Relaxed structures: CoPt

In CoPt, every Co atom was replaced by Fe, Ni, Mo or Ir. Each began in the structure of CoPt, and the atoms and the lattice relaxed within its symmetry.

MoPt (P4/mmm), relaxed in PBEsol (VASP):
{"group": "P4/mmm", "cell": {"a": 2.7, "c": 4.09}, "sites": [["Mo", "1a", 0, 0, 0], ["Pt", "1d", 0.5, 0.5, 0.5]]}

MoPt (P4/mmm), held on the lattice of CoPt, relaxed in PBEsol (VASP):
{"group": "P4/mmm", "cell": {"a": 2.657, "c": 3.658}, "sites": [["Mo", "1a", 0, 0, 0], ["Pt", "1d", 0.5, 0.5, 0.5]]}

MoPt (P4/mmm), held on the lattice of CoPt, relaxed in r2SCAN (our DFT code):
{"group": "P4/mmm", "cell": {"a": 2.676, "c": 3.73}, "sites": [["Mo", "1a", 0, 0, 0], ["Pt", "1d", 0.5, 0.5, 0.5]]}
